Relaxed structures: Sc3Ir2NiSn3

The amount of In in Sc3Ir2NiSn3 was varied, by putting it in place of one Sn atom in cells of 27 and 18 atoms. In each cell the atoms and the lattice relaxed.

Sc3Ir2NiSn3 (P-62m), relaxed in PBEsol:
{"group": "P-62m", "cell": {"a": 7.456, "c": 3.317}, "sites": [["Ir", "2d", "1/3", "2/3", 0.5], ["Ni", "1a", 0, 0, 0], ["Sc", "3f", 0, 0.6036, 0], ["Sn", "3g", 0, 0.2668, 0.5]]}

Sc3Ir2NiSn3 (P-62m), relaxed in r2SCAN+rVV10:
{"group": "P-62m", "cell": {"a": 7.474, "c": 3.335}, "sites": [["Ir", "2d", "1/3", "2/3", 0.5], ["Ni", "1a", 0, 0, 0], ["Sc", "3f", 0, 0.6036, 0], ["Sn", "3g", 0, 0.2664, 0.5]]}

Sc3Ir2NiSn3 (P-62m), relaxed in HSE06:
{"group": "P-62m", "cell": {"a": 7.497, "c": 3.323}, "sites": [["Ir", "2d", "1/3", "2/3", 0.5], ["Ni", "1a", 0, 0, 0], ["Sc", "3f", 0, 0.6024, 0], ["Sn", "3g", 0, 0.2659, 0.5]]}

Sc3Ir2NiSn3 (P-62m), relaxed in HISS:
{"group": "P-62m", "cell": {"a": 7.483, "c": 3.298}, "sites": [["Ir", "2d", "1/3", "2/3", 0.5], ["Ni", "1a", 0, 0, 0], ["Sc", "3f", 0, 0.6028, 0], ["Sn", "3g", 0, 0.2658, 0.5]]}

In substituting for Sn in Sc3Ir2NiSn3 (P-62m), 11.1% In, relaxed in r2SCAN:
27
Lattice="7.5369 0.0048 3.3134 -3.7643 6.52 3.3135 -3.7726 -6.5247 3.3134" pbc="T T T"
Sn -1.004 -1.724 1.65
Sn 1.995 0.007 1.65
In -1.002 1.736 1.65
Sc -2.276 -3.923 3.317
Sc 1.498 -2.594 3.316
Sc -2.98 0.006 3.305
Ni 0.019 -0.033 3.337
Sc 4.536 0.01 3.317
Sc 1.485 2.584 3.305
Sc -2.265 3.923 3.297
Sn -1.003 1.738 4.947
Sn 2.758 -4.777 5
Ir -0.005 -4.35 4.974
Ir -3.76 -2.156 4.971
Ir 3.769 -2.171 4.974
Sn -1.004 -1.745 4.985
Sn -5.511 0.003 4.962
Sn 2.013 -0.003 4.985
Ir -3.767 2.179 4.967
Ir 3.747 2.178 4.971
Ir -0.004 4.352 4.967
Sn 2.753 4.774 4.962
Sc 1.498 -2.594 6.642
Sc -2.988 0.01 6.631
Ni -0.006 0.011 6.639
Sc 1.486 2.592 6.631
Ni 0.019 -0.033 9.903

In substituting for Sn in Sc3Ir2NiSn3 (P-62m), 11.1% In, relaxed in PBEsol:
27
Lattice="7.4986 0.004 3.2758 -3.7459 6.4881 3.276 -3.7528 -6.492 3.2758" pbc="T T T"
Sn -1.002 -1.723 1.632
Sn 1.993 0.006 1.632
In -1.001 1.734 1.632
Sc -2.268 -3.908 3.28
Sc 1.488 -2.578 3.278
Sc -2.962 0.006 3.268
Ni 0.017 -0.029 3.294
Sc 4.518 0.01 3.28
Sc 1.476 2.568 3.268
Sc -2.256 3.908 3.261
Sn 2.743 -4.75 4.942
Ir -0.004 -4.328 4.917
Ir 3.75 -2.16 4.917
Ir -3.741 -2.146 4.915
Sn -1.001 -1.74 4.926
Sn -5.481 0.003 4.907
Sn 2.007 -0.003 4.926
Sn -1 1.733 4.891
Ir -3.748 2.168 4.91
Ir 3.729 2.167 4.915
Ir -0.003 4.329 4.91
Sn 2.738 4.748 4.907
Sc 1.488 -2.578 6.565
Sc -2.968 0.009 6.555
Ni -0.006 0.01 6.563
Sc 1.476 2.575 6.555
Ni 0.016 -0.028 9.797

In substituting for Sn in Sc3Ir2NiSn3 (P-62m), 11.1% In, relaxed in r2SCAN+rVV10:
27
Lattice="7.5166 0.0045 3.2952 -3.7545 6.5029 3.2954 -3.7622 -6.5073 3.2952" pbc="T T T"
Sn -1.002 -1.722 1.641
Sn 1.993 0.007 1.641
In -1.001 1.733 1.641
Sc -2.273 -3.917 3.299
Sc 1.492 -2.584 3.298
Sc -2.968 0.006 3.287
Ni 0.019 -0.032 3.317
Sc 4.528 0.01 3.299
Sc 1.479 2.574 3.287
Sc -2.261 3.916 3.279
Ir -0.005 -4.338 4.947
Ir -3.75 -2.15 4.944
Ir 3.759 -2.165 4.947
Sn -5.495 0.003 4.935
Sn -1.002 1.735 4.919
Ir -3.757 2.173 4.939
Ir 3.737 2.172 4.944
Ir -0.003 4.341 4.939
Sn 2.745 4.761 4.935
Sn 2.75 -4.763 4.973
Sn -1.002 -1.742 4.957
Sn 2.01 -0.003 4.957
Sc 1.492 -2.584 6.605
Sc -2.975 0.01 6.595
Ni -0.006 0.011 6.602
Sc 1.479 2.582 6.595
Ni 0.018 -0.031 9.851

In substituting for Sn in Sc3Ir2NiSn3 (P-62m), 11.1% In, relaxed in HSE06:
27
Lattice="7.5393 0.0062 3.2869 -3.7643 6.5199 3.2869 -3.775 -6.5261 3.2869" pbc="T T T"
Sn -1.004 -1.722 1.636
Sn 1.993 0.008 1.636
In -1.001 1.734 1.636
Sc -2.274 -3.918 3.29
Sc 1.5 -2.598 3.29
Sc -2.987 0.006 3.28
Ni 0.021 -0.037 3.313
Sc 4.53 0.01 3.29
Sc 1.489 2.59 3.28
Sc -2.262 3.918 3.271
Ir -0.007 -4.35 4.934
Ir -3.761 -2.155 4.931
Ir 3.771 -2.169 4.934
Sn -1.004 -1.744 4.946
Sn -5.515 0.002 4.921
Sn 2.012 -0.002 4.946
Sn -1.003 1.737 4.91
Ir -3.769 2.178 4.928
Ir 3.747 2.179 4.931
Ir -0.002 4.353 4.928
Sn 2.756 4.778 4.921
Sn 2.759 -4.779 4.957
Sc 1.5 -2.599 6.588
Sc -2.995 0.009 6.578
Ni -0.005 0.009 6.585
Sc 1.49 2.598 6.578
Ni 0.021 -0.037 9.821

In substituting for Sn in Sc3Ir2NiSn3 (P-62m), 11.1% In, relaxed in HISS:
27
Lattice="7.5214 0.0064 3.2683 -3.7552 6.5043 3.2684 -3.7662 -6.5106 3.2683" pbc="T T T"
Sn -1.001 -1.716 1.627
Sn 1.987 0.008 1.627
In -0.998 1.729 1.627
Sc -2.27 -3.91 3.271
Sc 1.495 -2.589 3.271
Sc -2.977 0.006 3.261
Ni 0.022 -0.037 3.296
Sc 4.521 0.01 3.271
Sc 1.483 2.582 3.261
Sc -2.257 3.91 3.252
Sn 2.753 -4.768 4.928
Ir -0.007 -4.34 4.906
Ir 3.762 -2.164 4.906
Ir -3.751 -2.149 4.903
Sn -1.002 -1.739 4.918
Sn -5.503 0.002 4.893
Sn 2.007 -0.002 4.918
Sn -1 1.732 4.883
Ir -3.761 2.173 4.901
Ir 3.737 2.174 4.903
Ir -0.001 4.343 4.901
Sn 2.75 4.767 4.893
Sc -2.986 0.009 6.541
Ni -0.005 0.008 6.548
Sc 1.485 2.59 6.541
Sc 1.496 -2.591 6.55
Ni 0.022 -0.038 9.764

In substituting for Sn in Sc3Ir2NiSn3 (P-62m), 16.7% In, relaxed in r2SCAN:
{"group": "Amm2", "cell": {"a": 6.573, "b": 13.112, "c": 7.554}, "sites": [["In", "2a", 0, 0, 0.734], ["Ir", "4d", 0, 0.1675, 0.4973], ["Ir", "4e", 0.5, 0.167, 0.4998], ["Ni", "4c", 0.2604, 0, 0.0047], ["Sc", "4c", 0.2482, 0, 0.3986], ["Sc", "8f", 0.2483, 0.1976, 0.8001], ["Sn", "2b", 0.5, 0, 0.7311], ["Sn", "4d", 0, 0.1324, 0.1306], ["Sn", "4e", 0.5, 0.1358, 0.1363]]}

In substituting for Sn in Sc3Ir2NiSn3 (P-62m), 16.7% In, relaxed in PBEsol:
{"group": "Amm2", "cell": {"a": 6.506, "b": 13.038, "c": 7.514}, "sites": [["In", "2a", 0, 0, 0.7329], ["Ir", "4d", 0, 0.1675, 0.4975], ["Ir", "4e", 0.5, 0.167, 0.4999], ["Ni", "4c", 0.2579, 0, 0.0041], ["Sc", "4c", 0.2484, 0, 0.3981], ["Sc", "8f", 0.2486, 0.1973, 0.8004], ["Sn", "2b", 0.5, 0, 0.7312], ["Sn", "4d", 0, 0.133, 0.1315], ["Sn", "4e", 0.5, 0.1357, 0.1361]]}

In substituting for Sn in Sc3Ir2NiSn3 (P-62m), 16.7% In, relaxed in r2SCAN+rVV10:
{"group": "Amm2", "cell": {"a": 6.542, "b": 13.072, "c": 7.531}, "sites": [["In", "2a", 0, 0, 0.7336], ["Ir", "4d", 0, 0.1675, 0.4974], ["Ir", "4e", 0.5, 0.167, 0.4998], ["Ni", "4c", 0.2595, 0, 0.0045], ["Sc", "4c", 0.2483, 0, 0.3981], ["Sc", "8f", 0.2485, 0.1973, 0.8003], ["Sn", "2b", 0.5, 0, 0.7312], ["Sn", "4d", 0, 0.1326, 0.1309], ["Sn", "4e", 0.5, 0.1358, 0.1362]]}

In substituting for Sn in Sc3Ir2NiSn3 (P-62m), 16.7% In, relaxed in HSE06:
{"group": "Amm2", "cell": {"a": 6.522, "b": 13.117, "c": 7.556}, "sites": [["In", "2a", 0, 0, 0.7329], ["Ir", "4d", 0, 0.1677, 0.4971], ["Ir", "4e", 0.5, 0.1671, 0.4996], ["Ni", "4c", 0.2573, 0, 0.0053], ["Sc", "4c", 0.2484, 0, 0.3992], ["Sc", "8f", 0.2484, 0.1979, 0.7997], ["Sn", "2b", 0.5, 0, 0.7324], ["Sn", "4d", 0, 0.1329, 0.1311], ["Sn", "4e", 0.5, 0.1352, 0.1356]]}

In substituting for Sn in Sc3Ir2NiSn3 (P-62m), 16.7% In, relaxed in HISS:
{"group": "Amm2", "cell": {"a": 6.485, "b": 13.088, "c": 7.536}, "sites": [["In", "2a", 0, 0, 0.7328], ["Ir", "4d", 0, 0.1678, 0.497], ["Ir", "4e", 0.5, 0.1672, 0.4996], ["Ni", "4c", 0.257, 0, 0.0057], ["Sc", "4c", 0.2485, 0, 0.3989], ["Sc", "8f", 0.2485, 0.1977, 0.7998], ["Sn", "2b", 0.5, 0, 0.7327], ["Sn", "4d", 0, 0.1329, 0.1311], ["Sn", "4e", 0.5, 0.1351, 0.1355]]}
